Relaxed structures: Ga2Al2GeO8

A uniaxial stress strained Ga2Al2GeO8 along [001]. Positive strain is tensile. Indices refer to the conventional cell of the ordered crystal (Cm). The atoms and the rest of the lattice relaxed, so that the only stress is the imposed one.

Ga2Al2GeO8 (Cm), -2% uniaxial strain along [001], relaxed in PBEsol (VASP):
{"group": "Cm", "cell": {"a": 11.959, "b": 2.98, "c": 9.111, "beta": 123.77}, "sites": [["Al", "2a", 0.0368, 0.5, 0.7091], ["Al", "2a", 0.2431, 0, 0.6434], ["Ga", "2a", 0.2585, 0.5, 0.3629], ["Ga", "2a", 0.4681, 0, 0.2885], ["Ge", "2a", 0.4987, 0.5, 0.9948], ["O", "2a", 0.0586, 0.5, 0.9178], ["O", "2a", 0.1064, 0, 0.6892], ["O", "2a", 0.1499, 0.5, 0.4728], ["O", "2a", 0.1588, 0, 0.2153], ["O", "2a", 0.3342, 0.5, 0.7822], ["O", "2a", 0.3573, 0, 0.5465], ["O", "2a", 0.3914, 0.5, 0.3082], ["O", "2a", 0.4384, 0, 0.0693]]}

Ga2Al2GeO8 (Cm), -1% uniaxial strain along [001], relaxed in PBEsol (VASP):
{"group": "Cm", "cell": {"a": 11.964, "b": 2.974, "c": 9.204, "beta": 124.2}, "sites": [["Al", "2a", 0.0379, 0.5, 0.7116], ["Al", "2a", 0.2423, 0, 0.6421], ["Ga", "2a", 0.2593, 0.5, 0.3644], ["Ga", "2a", 0.467, 0, 0.2859], ["Ge", "2a", 0.4988, 0.5, 0.9949], ["O", "2a", 0.0595, 0.5, 0.919], ["O", "2a", 0.107, 0, 0.6902], ["O", "2a", 0.1493, 0.5, 0.4722], ["O", "2a", 0.1586, 0, 0.2165], ["O", "2a", 0.3344, 0.5, 0.7811], ["O", "2a", 0.3577, 0, 0.5471], ["O", "2a", 0.3905, 0.5, 0.3068], ["O", "2a", 0.4377, 0, 0.0682]]}

Ga2Al2GeO8 (Cm), +1% uniaxial strain along [001], relaxed in PBEsol (VASP):
{"group": "Cm", "cell": {"a": 11.963, "b": 2.963, "c": 9.39, "beta": 125.07}, "sites": [["Al", "2a", 0.0405, 0.5, 0.717], ["Al", "2a", 0.2406, 0, 0.6395], ["Ga", "2a", 0.2613, 0.5, 0.3673], ["Ga", "2a", 0.4644, 0, 0.2802], ["Ge", "2a", 0.4989, 0.5, 0.995], ["O", "2a", 0.0617, 0.5, 0.922], ["O", "2a", 0.1088, 0, 0.6935], ["O", "2a", 0.1481, 0.5, 0.4711], ["O", "2a", 0.1578, 0, 0.2192], ["O", "2a", 0.3352, 0.5, 0.7786], ["O", "2a", 0.3587, 0, 0.5482], ["O", "2a", 0.3886, 0.5, 0.3035], ["O", "2a", 0.4354, 0, 0.0649]]}

Ga2Al2GeO8 (Cm), +2% uniaxial strain along [001], relaxed in PBEsol (VASP):
{"group": "Cm", "cell": {"a": 11.965, "b": 2.958, "c": 9.483, "beta": 125.5}, "sites": [["Al", "2a", 0.2603, 0.5, 0.3618], ["Al", "2a", 0.4583, 0, 0.2804], ["Ga", "2a", 0.0368, 0.5, 0.7225], ["Ga", "2a", 0.2376, 0, 0.6313], ["Ge", "2a", 0.001, 0, 0.0049], ["O", "2a", 0.0657, 0.5, 0.9367], ["O", "2a", 0.1123, 0, 0.6982], ["O", "2a", 0.1408, 0.5, 0.4514], ["O", "2a", 0.1645, 0, 0.2225], ["O", "2a", 0.3426, 0.5, 0.7797], ["O", "2a", 0.3525, 0, 0.5294], ["O", "2a", 0.3903, 0.5, 0.3048], ["O", "2a", 0.4373, 0, 0.0766]]}

Ga2Al2GeO8 (Cm), +2% uniaxial strain along [001], other dimensions held, relaxed in PBEsol (VASP):
{"group": "Cm", "cell": {"a": 12.04, "b": 2.969, "c": 9.483, "beta": 125.17}, "sites": [["Al", "2a", 0.0396, 0.5, 0.7168], ["Al", "2a", 0.2402, 0, 0.6395], ["Ga", "2a", 0.2616, 0.5, 0.3671], ["Ga", "2a", 0.4652, 0, 0.2806], ["Ge", "2a", 0.4988, 0.5, 0.995], ["O", "2a", 0.0599, 0.5, 0.9204], ["O", "2a", 0.1081, 0, 0.6935], ["O", "2a", 0.1484, 0.5, 0.4713], ["O", "2a", 0.1585, 0, 0.2189], ["O", "2a", 0.3348, 0.5, 0.7788], ["O", "2a", 0.3583, 0, 0.5477], ["O", "2a", 0.3894, 0.5, 0.3037], ["O", "2a", 0.4372, 0, 0.0666]]}
